Relaxed structures: CaCuAlSb2

Biaxial strain was applied to CaCuAlSb2 in the (0001) plane. Positive strain is tensile. Indices refer to the conventional cell of the ordered crystal (P3m1). The atoms and the rest of the lattice relaxed, so that the only stress is the imposed one.

CaCuAlSb2 (P3m1), relaxed in PBEsol (GPAW):
{"group": "P3m1", "cell": {"a": 4.389, "c": 7.574}, "sites": [["Al", "1a", 0, 0, 0.3616], ["Ca", "1b", "1/3", "2/3", 0.9579], ["Cu", "1c", "2/3", "1/3", 0.7448], ["Sb", "1a", 0, 0, 0.7093], ["Sb", "1c", "2/3", "1/3", 0.2264]]}

CaCuAlSb2 (P3m1), -0.75% biaxial strain in the (0001) plane, relaxed in PBEsol (GPAW):
{"group": "P3m1", "cell": {"a": 4.356, "c": 7.623}, "sites": [["Al", "1a", 0, 0, 0.363], ["Ca", "1b", "1/3", "2/3", 0.9581], ["Cu", "1c", "2/3", "1/3", 0.7433], ["Sb", "1a", 0, 0, 0.7085], ["Sb", "1c", "2/3", "1/3", 0.2272]]}

CaCuAlSb2 (P3m1), +0.75% biaxial strain in the (0001) plane, relaxed in PBEsol (GPAW):
{"group": "P3m1", "cell": {"a": 4.421, "c": 7.523}, "sites": [["Al", "1a", 0, 0, 0.3601], ["Ca", "1b", "1/3", "2/3", 0.9576], ["Cu", "1c", "2/3", "1/3", 0.7471], ["Sb", "1a", 0, 0, 0.71], ["Sb", "1c", "2/3", "1/3", 0.2252]]}

CaCuAlSb2 (P3m1), +1.5% biaxial strain in the (0001) plane, relaxed in PBEsol (GPAW):
{"group": "P3m1", "cell": {"a": 4.454, "c": 7.469}, "sites": [["Al", "1a", 0, 0, 0.3583], ["Ca", "1b", "1/3", "2/3", 0.9573], ["Cu", "1c", "2/3", "1/3", 0.7502], ["Sb", "1a", 0, 0, 0.7107], ["Sb", "1c", "2/3", "1/3", 0.2235]]}

CaCuAlSb2 (P3m1), +1.5% biaxial strain in the (0001) plane, other dimensions held, relaxed in PBEsol (GPAW):
{"group": "P3m1", "cell": {"a": 4.454, "c": 7.574}, "sites": [["Al", "1a", 0, 0, 0.3607], ["Ca", "1b", "1/3", "2/3", 0.9563], ["Cu", "1c", "2/3", "1/3", 0.7467], ["Sb", "1a", 0, 0, 0.7101], ["Sb", "1c", "2/3", "1/3", 0.2262]]}
